Relaxed structures: Ge2STe

In Ge2STe at 2 GPa, every Ge atom was replaced by Cd, Sn or Pb. Each began in the structure of Ge2STe, and the atoms and the lattice relaxed at 2 GPa within its symmetry.

Ge2STe (R3m), at 2 GPa, relaxed in LDA (VASP):
{"group": "R3m", "cell": {"a": 3.929, "c": 19.195}, "sites": [["Ge", "3a", 0, 0, 0.5075], ["Ge", "3a", 0, 0, 0.9888], ["S", "3a", 0, 0, 0.2406], ["Te", "3a", 0, 0, 0.7421]]}

Cd2STe (R-3m), at 2 GPa, relaxed in r2SCAN+rVV10 (our DFT code):
{"group": "R-3m", "cell": {"a": 4.008, "c": 19.887}, "sites": [["Cd", "6c", 0, 0, 0.2588], ["S", "3a", 0, 0, 0], ["Te", "3b", 0, 0, 0.5]]}

Cd2STe (R-3m), at 2 GPa, relaxed in rVV10 (our DFT code):
{"group": "R-3m", "cell": {"a": 4.061, "c": 20.392}, "sites": [["Cd", "6c", 0, 0, 0.2407], ["S", "3b", 0, 0, 0.5], ["Te", "3a", 0, 0, 0]]}

Cd2STe (R-3m), at 2 GPa, relaxed in LDA (CP2K):
{"group": "R-3m", "cell": {"a": 3.956, "c": 19.815}, "sites": [["Cd", "6c", 0, 0, 0.2409], ["S", "3b", 0, 0, 0.5], ["Te", "3a", 0, 0, 0]]}

Sn2STe (R-3m), at 2 GPa, relaxed in r2SCAN+rVV10 (our DFT code):
{"group": "R-3m", "cell": {"a": 4.247, "c": 20.524}, "sites": [["S", "3a", 0, 0, 0], ["Sn", "6c", 0, 0, 0.2591], ["Te", "3b", 0, 0, 0.5]]}

Sn2STe (started in R-3m), at 2 GPa, relaxed in rVV10 (our DFT code):
{"group": "R3m", "cell": {"a": 4.32, "c": 21.017}, "sites": [["S", "3a", 0, 0, 0.2447], ["Sn", "3a", 0, 0, 0.5037], ["Sn", "3a", 0, 0, 0.9858], ["Te", "3a", 0, 0, 0.7447]]}

Pb2STe (R-3m), at 2 GPa, relaxed in r2SCAN+rVV10 (our DFT code):
{"group": "R-3m", "cell": {"a": 4.347, "c": 21.188}, "sites": [["Pb", "6c", 0, 0, 0.2587], ["S", "3a", 0, 0, 0], ["Te", "3b", 0, 0, 0.5]]}

Pb2STe (R-3m), at 2 GPa, relaxed in rVV10 (our DFT code):
{"group": "R-3m", "cell": {"a": 4.405, "c": 21.552}, "sites": [["Pb", "6c", 0, 0, 0.2412], ["S", "3b", 0, 0, 0.5], ["Te", "3a", 0, 0, 0]]}

Pb2STe (R-3m), at 2 GPa, relaxed in LDA (VASP):
{"group": "R-3m", "cell": {"a": 4.287, "c": 20.902}, "sites": [["Pb", "6c", 0, 0, 0.2592], ["S", "3a", 0, 0, 0], ["Te", "3b", 0, 0, 0.5]]}
